Relaxed structures: PdAl

In PdAl, one Al atom in 16 was replaced by Ti, V or Nb. All runs used one cell of 32 atoms, in which the atoms and the lattice relaxed.

PdAl (Pm-3m), relaxed in r2SCAN+D3(BJ)-ATM:
{"group": "Pm-3m", "cell": {"a": 3.043}, "sites": [["Al", "1b", 0.5, 0.5, 0.5], ["Pd", "1a", 0, 0, 0]]}

Ti substituting for Al in PdAl (Pm-3m), 1 in 16, relaxed in r2SCAN:
{"group": "Fm-3m", "cell": {"a": 12.237}, "sites": [["Al", "4b", 0, 0, 0.5], ["Al", "8c", 0.25, 0.25, 0.25], ["Al", "24d", 0, 0.25, 0.25], ["Al", "24e", 0, 0, 0.2515], ["Pd", "32f", 0.1252, 0.1252, 0.3748], ["Pd", "32f", 0.1256, 0.1256, 0.1256], ["Ti", "4a", 0, 0, 0]]}

Ti substituting for Al in PdAl (Pm-3m), 1 in 16, relaxed in PBEsol:
{"group": "Fm-3m", "cell": {"a": 12.198}, "sites": [["Al", "4b", 0, 0, 0.5], ["Al", "8c", 0.25, 0.25, 0.25], ["Al", "24d", 0, 0.25, 0.25], ["Al", "24e", 0, 0, 0.2509], ["Pd", "32f", 0.1251, 0.1251, 0.3749], ["Pd", "32f", 0.1256, 0.1256, 0.1256], ["Ti", "4a", 0, 0, 0]]}

Ti substituting for Al in PdAl (Pm-3m), 1 in 16, relaxed in r2SCAN+D3(BJ)-ATM:
{"group": "Fm-3m", "cell": {"a": 12.203}, "sites": [["Al", "4b", 0, 0, 0.5], ["Al", "8c", 0.25, 0.25, 0.25], ["Al", "24d", 0, 0.25, 0.25], ["Al", "24e", 0, 0, 0.2515], ["Pd", "32f", 0.1252, 0.1252, 0.3748], ["Pd", "32f", 0.1256, 0.1256, 0.1256], ["Ti", "4a", 0, 0, 0]]}

Ti substituting for Al in PdAl (Pm-3m), 1 in 16, relaxed in HSE06:
{"group": "Fm-3m", "cell": {"a": 12.241}, "sites": [["Al", "4b", 0, 0, 0.5], ["Al", "8c", 0.25, 0.25, 0.25], ["Al", "24d", 0, 0.25, 0.25], ["Al", "24e", 0, 0, 0.2518], ["Pd", "32f", 0.1253, 0.1253, 0.1253], ["Pd", "32f", 0.1255, 0.1255, 0.3745], ["Ti", "4a", 0, 0, 0]]}

V substituting for Al in PdAl (Pm-3m), 1 in 16, spin-polarized, relaxed in r2SCAN:
{"group": "Fm-3m", "cell": {"a": 12.228}, "sites": [["Al", "4b", 0, 0, 0.5], ["Al", "8c", 0.25, 0.25, 0.25], ["Al", "24d", 0, 0.25, 0.25], ["Al", "24e", 0, 0, 0.2463], ["Pd", "32f", 0.1238, 0.1238, 0.3762], ["Pd", "32f", 0.1282, 0.1282, 0.1282], ["V", "4a", 0, 0, 0]]}

V substituting for Al in PdAl (Pm-3m), 1 in 16, spin-polarized, relaxed in PBEsol:
{"group": "Fm-3m", "cell": {"a": 12.185}, "sites": [["Al", "4b", 0, 0, 0.5], ["Al", "8c", 0.25, 0.25, 0.25], ["Al", "24d", 0, 0.25, 0.25], ["Al", "24e", 0, 0, 0.2468], ["Pd", "32f", 0.124, 0.124, 0.376], ["Pd", "32f", 0.1274, 0.1274, 0.1274], ["V", "4a", 0, 0, 0]]}

V substituting for Al in PdAl (Pm-3m), 1 in 16, spin-polarized, relaxed in r2SCAN+D3(BJ)-ATM:
{"group": "Fm-3m", "cell": {"a": 12.193}, "sites": [["Al", "4b", 0, 0, 0.5], ["Al", "8c", 0.25, 0.25, 0.25], ["Al", "24d", 0, 0.25, 0.25], ["Al", "24e", 0, 0, 0.2465], ["Pd", "32f", 0.1238, 0.1238, 0.3762], ["Pd", "32f", 0.1281, 0.1281, 0.1281], ["V", "4a", 0, 0, 0]]}

V substituting for Al in PdAl (Pm-3m), 1 in 16, spin-polarized, relaxed in HSE06:
{"group": "Fm-3m", "cell": {"a": 12.237}, "sites": [["Al", "4b", 0, 0, 0.5], ["Al", "8c", 0.25, 0.25, 0.25], ["Al", "24d", 0, 0.25, 0.25], ["Al", "24e", 0, 0, 0.2457], ["Pd", "32f", 0.1236, 0.1236, 0.3764], ["Pd", "32f", 0.1288, 0.1288, 0.1288], ["V", "4a", 0, 0, 0]]}

Nb substituting for Al in PdAl (Pm-3m), 1 in 16, relaxed in r2SCAN:
{"group": "Fm-3m", "cell": {"a": 12.269}, "sites": [["Al", "4b", 0, 0, 0.5], ["Al", "8c", 0.25, 0.25, 0.25], ["Al", "24d", 0, 0.25, 0.25], ["Al", "24e", 0, 0, 0.2519], ["Nb", "4a", 0, 0, 0], ["Pd", "32f", 0.1248, 0.1248, 0.3752], ["Pd", "32f", 0.127, 0.127, 0.127]]}

Nb substituting for Al in PdAl (Pm-3m), 1 in 16, relaxed in PBEsol:
{"group": "Fm-3m", "cell": {"a": 12.229}, "sites": [["Al", "4b", 0, 0, 0.5], ["Al", "8c", 0.25, 0.25, 0.25], ["Al", "24d", 0, 0.25, 0.25], ["Al", "24e", 0, 0, 0.251], ["Nb", "4a", 0, 0, 0], ["Pd", "32f", 0.1246, 0.1246, 0.3754], ["Pd", "32f", 0.1271, 0.1271, 0.1271]]}

Nb substituting for Al in PdAl (Pm-3m), 1 in 16, relaxed in r2SCAN+D3(BJ)-ATM:
{"group": "Fm-3m", "cell": {"a": 12.234}, "sites": [["Al", "4b", 0, 0, 0.5], ["Al", "8c", 0.25, 0.25, 0.25], ["Al", "24d", 0, 0.25, 0.25], ["Al", "24e", 0, 0, 0.2519], ["Nb", "4a", 0, 0, 0], ["Pd", "32f", 0.1248, 0.1248, 0.3752], ["Pd", "32f", 0.127, 0.127, 0.127]]}

Nb substituting for Al in PdAl (Pm-3m), 1 in 16, relaxed in HSE06:
{"group": "Fm-3m", "cell": {"a": 12.271}, "sites": [["Al", "4b", 0, 0, 0.5], ["Al", "8c", 0.25, 0.25, 0.25], ["Al", "24d", 0, 0.25, 0.25], ["Al", "24e", 0, 0, 0.2521], ["Nb", "4a", 0, 0, 0], ["Pd", "32f", 0.1249, 0.1249, 0.3751], ["Pd", "32f", 0.1266, 0.1266, 0.1266]]}
